Relaxed structures: Ga4Al2PAs5

One point defect at a time was put into Ga4Al2PAs5: As vacancy (site 5 of 5); Cu interstitial. The perfect cell has 24 atoms. Its lattice was held, and the atoms relaxed.

Ga4Al2PAs5 (Pm), relaxed in r2SCAN (VASP):
{"group": "Pm", "cell": {"a": 5.627, "b": 3.987, "c": 11.965, "beta": 90.0}, "sites": [["Al", "1a", 0.0017, 0, 0.6666], ["Al", "1b", 0.5016, 0.5, 0.8346], ["As", "1a", 0.2498, 0, 0.4976], ["As", "1a", 0.2499, 0, 0.8358], ["As", "1b", 0.7495, 0.5, 0.003], ["As", "1b", 0.7501, 0.5, 0.3302], ["As", "1b", 0.7509, 0.5, 0.6667], ["Ga", "1a", 0.0031, 0, 0.0062], ["Ga", "1a", 0.0036, 0, 0.3274], ["Ga", "1b", 0.4871, 0.5, 0.1668], ["Ga", "1b", 0.5025, 0.5, 0.4983], ["P", "1a", 0.2503, 0, 0.1667]]}

A neutral As vacancy (site 5 of 5) in Ga4Al2PAs5 (Pm), 24-atom cell, spin-polarized, relaxed in r2SCAN (VASP):
23
Lattice="-5.6268 3.9866 0.0002 5.6268 3.9866 -0.0002 0.0004 3.9866 -11.9646" pbc="T T T"
Ga -0.012 3.987 -11.887
P 1.359 7.973 -10.113
Ga -2.901 5.971 -9.994
Ga 2.726 5.989 -9.994
P -4.232 7.973 -9.938
Ga 0.02 7.973 -8.113
As -1.403 5.97 -8.022
As 4.224 5.99 -8.022
Ga 0.057 3.987 -7.94
Ga -2.751 5.955 -5.969
Ga 2.875 6.005 -5.969
As 1.406 7.973 -6.037
As 1.459 3.987 -5.82
Al -0.013 7.973 -3.998
As -1.331 5.916 -3.932
As 4.296 6.044 -3.932
Al 0.28 3.987 -3.554
Al 2.705 5.889 -2.069
Al -2.922 6.071 -2.068
As -4.246 3.987 -1.972
Ga -0.018 3.987 -0.199
As -1.486 1.955 -0.056
As -1.486 6.018 -0.056

A neutral As vacancy (site 5 of 5) in Ga4Al2PAs5 (Pm), 24-atom cell, spin-polarized, relaxed in PBEsol (VASP):
23
Lattice="-5.618 3.9854 0.0003 5.618 3.9854 -0.0003 0.0006 3.9854 -11.9639" pbc="T T T"
Ga -0.006 3.985 -11.88
P 1.359 7.971 -10.136
Ga -2.895 5.971 -9.998
Ga 2.723 5.985 -9.998
P -4.223 7.971 -9.931
Ga 0.025 7.971 -8.129
As -1.398 5.968 -8.024
As 4.22 5.988 -8.025
Ga 0.064 3.985 -7.931
Ga -2.745 5.954 -5.966
Ga 2.873 6.003 -5.966
As 1.405 7.971 -6.048
As 1.452 3.985 -5.797
Al -0.015 7.971 -3.996
As -1.328 5.904 -3.926
As 4.29 6.053 -3.926
Al 0.304 3.985 -3.497
Al 2.669 5.838 -2.076
Al -2.949 6.118 -2.076
As -4.23 3.985 -1.964
Ga -0.017 3.985 -0.222
As -1.484 1.949 -0.068
As -1.484 6.021 -0.068

A neutral Cu interstitial in Ga4Al2PAs5 (Pm), 24-atom cell, relaxed in r2SCAN (VASP):
25
Lattice="-5.6268 3.9866 0.0002 5.6268 3.9866 -0.0002 0.0004 3.9866 -11.9646" pbc="T T T"
As -1.488 6.003 -11.846
Ga -0.04 7.973 -11.818
As -1.488 9.944 -11.846
Ga 5.499 7.973 -11.705
Ga -2.967 5.991 -9.9
Ga 2.66 5.969 -9.9
P -4.299 7.973 -9.856
P 1.356 7.973 -9.914
Ga -0.057 3.987 -7.957
As -1.463 5.985 -7.966
As 4.164 5.975 -7.967
Ga -0.051 7.973 -8.03
Ga 2.785 5.937 -5.965
Ga -2.842 6.023 -5.965
As 1.388 7.973 -5.969
As 1.32 3.987 -5.925
Al -0.055 3.987 -3.906
As 4.2 5.914 -3.926
As -1.426 6.046 -3.926
Al 0.083 7.973 -3.9
Cu -2.804 3.987 -3.782
As 1.338 3.987 -1.899
Al -2.863 5.99 -1.902
Al 2.763 5.97 -1.902
As -4.305 3.987 -1.786

A neutral Cu interstitial in Ga4Al2PAs5 (Pm), 24-atom cell, relaxed in PBEsol (VASP):
25
Lattice="-5.618 3.9854 0.0003 5.618 3.9854 -0.0003 0.0006 3.9854 -11.9639" pbc="T T T"
As -1.483 6.004 -11.843
Ga -0.036 7.971 -11.807
As -1.483 9.938 -11.843
Ga 5.483 7.971 -11.685
Ga -2.964 5.99 -9.902
Ga 2.654 5.966 -9.902
P -4.287 7.971 -9.854
P 1.36 7.971 -9.91
Ga -0.057 3.985 -7.962
As -1.46 5.982 -7.97
As 4.158 5.974 -7.97
Ga -0.053 7.971 -8.035
Ga 2.78 5.935 -5.966
Ga -2.838 6.021 -5.966
As 1.389 7.971 -5.979
As 1.316 3.985 -5.93
Al -0.061 3.985 -3.907
As 4.192 5.906 -3.934
As -1.426 6.05 -3.934
Al 0.101 7.971 -3.893
Cu -2.806 3.985 -3.785
As 1.328 3.985 -1.893
Al -2.858 5.987 -1.907
Al 2.76 5.969 -1.907
As -4.301 3.985 -1.763
